Computed properties of Na4Ba3SrAs4 (P-43m)

This crystal was modelled from NaSrAs (F-43m) by replacing 75% of the Sr by Ba in an ordered pattern.

How was it computed?
Our DFT code relaxed the cell in r2SCAN, with our DFT code's soft PAW datasets, plane waves to 500 eV, Gaussian smearing of 0.02 eV. A copy was also relaxed with the hybrid HSE06 (our DFT code), PBEsol (our DFT code) and the hybrid CAM-B3LYP (VASP).

Computing times, on virtual CPUs of a shared AMD EPYC server
Method | k-points | One run
r2SCAN (our DFT code) | 4×4×4 | 36 s on 1 CPU
PBEsol (our DFT code) | 4×4×4 | 29 s on 1 CPU
r2SCAN+SOC (our DFT code) | 4×4×4 | 68 s on 2 CPUs
CAM-B3LYP (VASP) | 2×2×2 | not given
HSE06 (our DFT code) | 2×2×2 | 65 s on 1 CPU
One run is the wall time to compute the 12-atom cell from scratch, at fixed geometry with those k-points, plus any analysis of its bands, orbitals and charges, which differs between methods. Semilocal runs correct the energies, forces and stresses of CAM-B3LYP (VASP) and HSE06 (our DFT code) for a coarse k-mesh, and a single run's time leaves them out.

CAM-B3LYP is a long-range-corrected hybrid that was made for molecules, and leaves out a solid's screening. CAM-B3LYP typically makes a semiconductor's gap 2.5 eV too wide. The HSE06 k-mesh is coarse, which can put its gap about 0.05 eV off.

Where are the atoms?
The crystal is cubic, P-43m (No. 215), with a = 7.418 Å. Its sites are Na 3d (0, 0, 1/2), 1b (1/2, 1/2, 1/2); As 4e (0.244, 0.244, 0.756); Ba 3c (0, 1/2, 1/2); Sr 1a (0, 0, 0).

What does the calculation predict?
Band gap (eV): r2SCAN gives 1.31, HSE06 gives 1.52, PBEsol gives 0.85, CAM-B3LYP gives 4.00
Formation energy (eV/atom): r2SCAN gives −1.028, HSE06 gives −0.956, PBEsol gives −0.826
Volume per atom (Å³): r2SCAN gives 34.01, HSE06 gives 33.97, PBEsol gives 32.92, CAM-B3LYP gives 34.06
Mean static permittivity: r2SCAN gives 10.2
Bulk modulus (GPa): HSE06 gives 28, PBEsol gives 29
Harmonic-mean electron mass (m_e): r2SCAN gives 0.221, HSE06 gives 0.209, PBEsol gives 0.194
Harmonic-mean hole mass (m_e): r2SCAN gives 1.18, HSE06 gives 1.09, PBEsol gives 1.06
Long-wavelength refractive index: r2SCAN gives 2.44

In r2SCAN the gap is direct in this ordered cell; the valence edge is mainly As p; the conduction edge is mainly Na s and As s.

What is known of its stability?
At 0 K, r2SCAN finds no imaginary vibration at the zone centre. Its r2SCAN energy of mixing from NaSrAs and NaBaAs in the F-43m structure is +4 meV/atom.